Relaxed structures: Pd2NiAu3Sn6

Films of Pd2NiAu3Sn6 were cut with (100) or (110) faces. Each has the bulk's composition, and bare surfaces. Indices refer to the conventional cell of the ordered crystal (C2/m). On the hexagonal axes of the simpler crystal in which Ni and Pd aren't told apart, (100) is of the type {10-10} and (110) is of the type {21-30}. The in-plane lattice was held at the bulk's, and all atoms relaxed.

Pd2NiAu3Sn6 (C2/m), relaxed in PBEsol:
{"group": "C2/m", "cell": {"a": 21.515, "b": 4.123, "c": 5.505, "beta": 90.12}, "sites": [["Au", "2c", 0, 0, 0.5], ["Au", "4i", 0.1617, 0.5, 0.4976], ["Ni", "2a", 0, 0, 0], ["Pd", "4i", 0.1681, 0.5, 0.9972], ["Sn", "4i", 0.0521, 0.5, 0.7837], ["Sn", "4i", 0.1075, 0, 0.2183], ["Sn", "4i", 0.2229, 0, 0.7545]]}

The (100) surface of Pd2NiAu3Sn6 (C2/m), 10.8 Å film, relaxed in r2SCAN:
12
Lattice="4.1435 0 0 0 5.5512 0 0 0 22.5887" pbc="T T F"
Sn 2.072 1.458 6.599
Pd 0 0.09 7.714
Au 0 2.863 7.865
Sn 2.072 4.377 8.937
Sn 0 1.168 10.192
Au 2.072 2.753 11.294
Ni 2.072 5.529 11.294
Sn 0 4.339 12.397
Sn 2.072 1.13 13.652
Au 0 2.644 14.723
Pd 0 5.417 14.874
Sn 2.072 4.049 15.989

The (100) surface of Pd2NiAu3Sn6 (C2/m), 10.8 Å film, relaxed in PBEsol:
12
Lattice="4.123 0 0 0 5.5049 0 0 0 22.5887" pbc="T T F"
Sn 2.062 1.412 6.625
Pd 0 0.065 7.733
Au 0 2.823 7.862
Sn 2.062 4.317 8.954
Sn 0 1.167 10.192
Au 2.062 2.73 11.294
Ni 2.062 5.483 11.294
Sn 0 4.294 12.397
Sn 2.062 1.144 13.634
Au 0 2.638 14.726
Pd 0 5.396 14.856
Sn 2.062 4.049 15.964

The (110) surface of Pd2NiAu3Sn6 (C2/m), 8.1 Å film, relaxed in r2SCAN:
24
Lattice="5.5512 -0.0002 0 -0.0226 11.0005 0 0 0 20.6776" pbc="T T F"
Sn 4.345 1.124 6.777
Au 2.761 3.331 7.162
Sn 1.645 5.842 7.234
Pd -0.001 3.605 7.254
Sn 4.129 8.093 7.792
Au 2.709 10.43 8.422
Ni 5.374 10.403 8.398
Sn 1.121 1.638 8.711
Pd 0.006 6.318 9.358
Sn 4.199 3.999 9.457
Au 2.809 6.492 9.751
Sn 1.103 8.754 9.916
Sn 4.403 10.908 10.762
Au 2.72 2.169 10.926
Sn 1.33 4.663 11.22
Pd 5.522 2.344 11.319
Sn 4.408 7.024 11.967
Au 2.798 9.232 12.255
Ni 0.132 9.259 12.279
Sn 1.4 0.569 12.886
Sn 3.883 2.819 13.443
Pd 5.529 5.057 13.424
Au 2.768 5.33 13.515
Sn 1.183 7.537 13.901

The (110) surface of Pd2NiAu3Sn6 (C2/m), 8.1 Å film, relaxed in PBEsol:
24
Lattice="5.5049 -0.0001 0 -0.0222 10.953 0 0 0 20.6776" pbc="T T F"
Sn 4.303 1.14 6.822
Au 2.728 3.342 7.175
Sn 1.606 5.834 7.221
Pd 5.495 3.607 7.271
Sn 4.129 8.084 7.801
Au 2.684 10.399 8.427
Ni 5.361 10.364 8.396
Sn 1.119 1.659 8.743
Pd 0.005 6.284 9.363
Sn 4.151 3.976 9.474
Au 2.783 6.475 9.716
Sn 1.108 8.719 9.934
Sn 4.353 10.859 10.743
Au 2.7 2.15 10.962
Sn 1.331 4.648 11.204
Pd 5.478 2.341 11.315
Sn 4.364 6.965 11.935
Ni 0.1 9.213 12.282
Au 2.776 9.178 12.25
Sn 1.354 0.541 12.876
Pd 5.492 5.017 13.407
Sn 3.876 2.79 13.456
Au 2.755 5.282 13.502
Sn 1.18 7.484 13.856
